Relaxed structures: Nb3S4

In Nb3S4, one S atom in 16 (6-fold site) was replaced by N, P or Te. All runs used one cell of 28 atoms, in which the atoms and the lattice relaxed.

Nb3S4 (P63/m), relaxed in r2SCAN+D3(BJ)-ATM:
{"group": "P6_3/m", "cell": {"a": 9.581, "c": 3.386}, "sites": [["Nb", "6h", 0.1128, 0.4854, 0.75], ["S", "2c", "1/3", "2/3", 0.25], ["S", "6h", 0.0572, 0.7125, 0.75]]}

Nb3S4 (P63/m), relaxed in HSE12s:
{"group": "P6_3/m", "cell": {"a": 9.556, "c": 3.367}, "sites": [["Nb", "6h", 0.1117, 0.4852, 0.75], ["S", "2c", "1/3", "2/3", 0.25], ["S", "6h", 0.058, 0.7118, 0.75]]}

Nb3S4 (P63/m), relaxed in HSE06:
{"group": "P6_3/m", "cell": {"a": 9.57, "c": 3.369}, "sites": [["Nb", "6h", 0.112, 0.6267, 0.25], ["S", "2d", "1/3", "2/3", 0.75], ["S", "6h", 0.058, 0.346, 0.25]]}

N substituting for S (6-fold site) in Nb3S4 (P63/m), 1 in 16, relaxed in r2SCAN:
{"group": "P-6", "cell": {"a": 9.568, "c": 6.691}, "sites": [["N", "1e", "2/3", "1/3", 0], ["Nb", "3j", 0.1157, 0.6311, 0], ["Nb", "3k", 0.1158, 0.6364, 0.5], ["Nb", "6l", 0.5002, 0.1266, 0.2283], ["S", "1f", "2/3", "1/3", 0.5], ["S", "2h", "1/3", "2/3", 0.2537], ["S", "3j", 0.0558, 0.3479, 0], ["S", "3k", 0.0433, 0.3506, 0.5], ["S", "6l", 0.3407, 0.2823, 0.2464]]}

N substituting for S (6-fold site) in Nb3S4 (P63/m), 1 in 16, relaxed in PBEsol:
{"group": "P-6", "cell": {"a": 9.495, "c": 6.58}, "sites": [["N", "1e", "2/3", "1/3", 0], ["Nb", "3j", 0.119, 0.6339, 0], ["Nb", "3k", 0.1178, 0.6374, 0.5], ["Nb", "6l", 0.5008, 0.1292, 0.2295], ["S", "1f", "2/3", "1/3", 0.5], ["S", "2h", "1/3", "2/3", 0.2535], ["S", "3j", 0.0569, 0.349, 0], ["S", "3k", 0.0451, 0.3507, 0.5], ["S", "6l", 0.3417, 0.2817, 0.2463]]}

N substituting for S (6-fold site) in Nb3S4 (P63/m), 1 in 16, relaxed in r2SCAN+D3(BJ)-ATM:
{"group": "P-6", "cell": {"a": 9.518, "c": 6.675}, "sites": [["N", "1b", 0, 0, 0.5], ["Nb", "3j", 0.4491, 0.1458, 0], ["Nb", "3k", 0.4494, 0.1511, 0.5], ["Nb", "6l", 0.2068, 0.1665, 0.2709], ["S", "1a", 0, 0, 0], ["S", "2i", "2/3", "1/3", 0.2461], ["S", "3j", 0.3769, 0.3607, 0], ["S", "3k", 0.3889, 0.3755, 0.5], ["S", "6l", 0.0524, 0.3275, 0.2537]]}

N substituting for S (6-fold site) in Nb3S4 (P63/m), 1 in 16, relaxed in HSE12s:
{"group": "P-6", "cell": {"a": 9.425, "c": 6.707}, "sites": [["N", "1b", 0, 0, 0.5], ["Nb", "3j", 0.4493, 0.1458, 0], ["Nb", "3k", 0.4492, 0.1509, 0.5], ["Nb", "6l", 0.2077, 0.1669, 0.269], ["S", "1a", 0, 0, 0], ["S", "2i", "2/3", "1/3", 0.2458], ["S", "3j", 0.3745, 0.3601, 0], ["S", "3k", 0.3866, 0.3743, 0.5], ["S", "6l", 0.0514, 0.3288, 0.2543]]}

N substituting for S (6-fold site) in Nb3S4 (P63/m), 1 in 16, relaxed in HSE06:
{"group": "P-6", "cell": {"a": 9.447, "c": 6.706}, "sites": [["N", "1b", 0, 0, 0.5], ["Nb", "3j", 0.4494, 0.1461, 0], ["Nb", "3k", 0.4496, 0.1511, 0.5], ["Nb", "6l", 0.2074, 0.1669, 0.2692], ["S", "1a", 0, 0, 0], ["S", "2i", "2/3", "1/3", 0.2458], ["S", "3j", 0.3748, 0.3604, 0], ["S", "3k", 0.387, 0.3746, 0.5], ["S", "6l", 0.0513, 0.3285, 0.2542]]}

P substituting for S (6-fold site) in Nb3S4 (P63/m), 1 in 16, relaxed in r2SCAN:
{"group": "P-6", "cell": {"a": 9.578, "c": 6.868}, "sites": [["Nb", "3j", 0.4499, 0.1522, 0], ["Nb", "3k", 0.4488, 0.1533, 0.5], ["Nb", "6l", 0.2169, 0.179, 0.2573], ["P", "1b", 0, 0, 0.5], ["S", "1a", 0, 0, 0], ["S", "2i", "2/3", "1/3", 0.2497], ["S", "3j", 0.3855, 0.3731, 0], ["S", "3k", 0.3897, 0.3781, 0.5], ["S", "6l", 0.0428, 0.3224, 0.2504]]}

P substituting for S (6-fold site) in Nb3S4 (P63/m), 1 in 16, relaxed in PBEsol:
{"group": "P-6", "cell": {"a": 9.513, "c": 6.738}, "sites": [["Nb", "3j", 0.4522, 0.1535, 0], ["Nb", "3k", 0.452, 0.1542, 0.5], ["Nb", "6l", 0.2146, 0.1789, 0.2549], ["P", "1b", 0, 0, 0.5], ["S", "1a", 0, 0, 0], ["S", "2i", "2/3", "1/3", 0.2499], ["S", "3j", 0.3887, 0.3758, 0], ["S", "3k", 0.391, 0.3785, 0.5], ["S", "6l", 0.0433, 0.3208, 0.2505]]}

P substituting for S (6-fold site) in Nb3S4 (P63/m), 1 in 16, relaxed in r2SCAN+D3(BJ)-ATM:
{"group": "P-6", "cell": {"a": 9.528, "c": 6.852}, "sites": [["Nb", "3j", 0.1168, 0.4856, 0], ["Nb", "3k", 0.1158, 0.4867, 0.5], ["Nb", "6l", 0.4875, 0.3709, 0.2571], ["P", "1f", "2/3", "1/3", 0.5], ["S", "1e", "2/3", "1/3", 0], ["S", "2h", "1/3", "2/3", 0.2497], ["S", "3j", 0.0522, 0.7077, 0], ["S", "3k", 0.0563, 0.7127, 0.5], ["S", "6l", 0.3431, 0.0537, 0.2505]]}

P substituting for S (6-fold site) in Nb3S4 (P63/m), 1 in 16, relaxed in HSE12s:
{"group": "P-6", "cell": {"a": 9.497, "c": 6.813}, "sites": [["Nb", "3j", 0.1159, 0.4857, 0], ["Nb", "3k", 0.1147, 0.4866, 0.5], ["Nb", "6l", 0.487, 0.3717, 0.2559], ["P", "1f", "2/3", "1/3", 0.5], ["S", "1e", "2/3", "1/3", 0], ["S", "2h", "1/3", "2/3", 0.2498], ["S", "3j", 0.0533, 0.7082, 0], ["S", "3k", 0.0567, 0.7121, 0.5], ["S", "6l", 0.3446, 0.0546, 0.2504]]}

P substituting for S (6-fold site) in Nb3S4 (P63/m), 1 in 16, relaxed in HSE06:
{"group": "P-6", "cell": {"a": 9.511, "c": 6.819}, "sites": [["Nb", "3j", 0.4486, 0.295, 0], ["Nb", "3k", 0.4496, 0.297, 0.5], ["Nb", "6l", 0.2176, 0.0381, 0.2438], ["P", "1a", 0, 0, 0], ["S", "1b", 0, 0, 0.5], ["S", "2i", "2/3", "1/3", 0.2502], ["S", "3j", 0.39, 0.0111, 0], ["S", "3k", 0.3864, 0.0116, 0.5], ["S", "6l", 0.0433, 0.7211, 0.2495]]}

Te substituting for S (6-fold site) in Nb3S4 (P63/m), 1 in 16, relaxed in r2SCAN:
{"group": "P-6", "cell": {"a": 9.742, "c": 6.885}, "sites": [["Nb", "3j", 0.4482, 0.1594, 0], ["Nb", "3k", 0.4469, 0.1544, 0.5], ["Nb", "6l", 0.2316, 0.1928, 0.2329], ["S", "1a", 0, 0, 0], ["S", "2i", "2/3", "1/3", 0.2545], ["S", "3j", 0.4037, 0.3918, 0], ["S", "3k", 0.3915, 0.3777, 0.5], ["S", "6l", 0.0353, 0.3137, 0.2455], ["Te", "1b", 0, 0, 0.5]]}

Te substituting for S (6-fold site) in Nb3S4 (P63/m), 1 in 16, relaxed in PBEsol:
{"group": "P-6", "cell": {"a": 9.642, "c": 6.783}, "sites": [["Nb", "3j", 0.1183, 0.4943, 0], ["Nb", "3k", 0.1174, 0.4896, 0.5], ["Nb", "6l", 0.4735, 0.3684, 0.2313], ["S", "1e", "2/3", "1/3", 0], ["S", "2h", "1/3", "2/3", 0.2538], ["S", "3j", 0.0721, 0.7269, 0], ["S", "3k", 0.0589, 0.7121, 0.5], ["S", "6l", 0.3545, 0.0562, 0.2455], ["Te", "1f", "2/3", "1/3", 0.5]]}

Te substituting for S (6-fold site) in Nb3S4 (P63/m), 1 in 16, relaxed in r2SCAN+D3(BJ)-ATM:
{"group": "P-6", "cell": {"a": 9.679, "c": 6.876}, "sites": [["Nb", "3j", 0.1137, 0.6261, 0], ["Nb", "3k", 0.1152, 0.6223, 0.5], ["Nb", "6l", 0.4737, 0.1024, 0.2669], ["S", "1f", "2/3", "1/3", 0.5], ["S", "2h", "1/3", "2/3", 0.2454], ["S", "3j", 0.0577, 0.3454, 0], ["S", "3k", 0.0698, 0.3432, 0.5], ["S", "6l", 0.3516, 0.2968, 0.2547], ["Te", "1e", "2/3", "1/3", 0]]}

Te substituting for S (6-fold site) in Nb3S4 (P63/m), 1 in 16, relaxed in HSE12s:
{"group": "P-6", "cell": {"a": 9.666, "c": 6.827}, "sites": [["Nb", "3j", 0.1143, 0.4925, 0], ["Nb", "3k", 0.1118, 0.4877, 0.5], ["Nb", "6l", 0.4734, 0.3724, 0.2353], ["S", "1e", "2/3", "1/3", 0], ["S", "2h", "1/3", "2/3", 0.2546], ["S", "3j", 0.0703, 0.7248, 0], ["S", "3k", 0.0602, 0.7134, 0.5], ["S", "6l", 0.3537, 0.0562, 0.2455], ["Te", "1f", "2/3", "1/3", 0.5]]}

Te substituting for S (6-fold site) in Nb3S4 (P63/m), 1 in 16, relaxed in HSE06:
{"group": "P-6", "cell": {"a": 9.679, "c": 6.832}, "sites": [["Nb", "3j", 0.446, 0.2916, 0], ["Nb", "3k", 0.4481, 0.2886, 0.5], ["Nb", "6l", 0.2319, 0.0388, 0.2654], ["S", "1b", 0, 0, 0.5], ["S", "2i", "2/3", "1/3", 0.2453], ["S", "3j", 0.393, 0.0133, 0], ["S", "3k", 0.4038, 0.0119, 0.5], ["S", "6l", 0.0358, 0.7225, 0.2546], ["Te", "1a", 0, 0, 0]]}
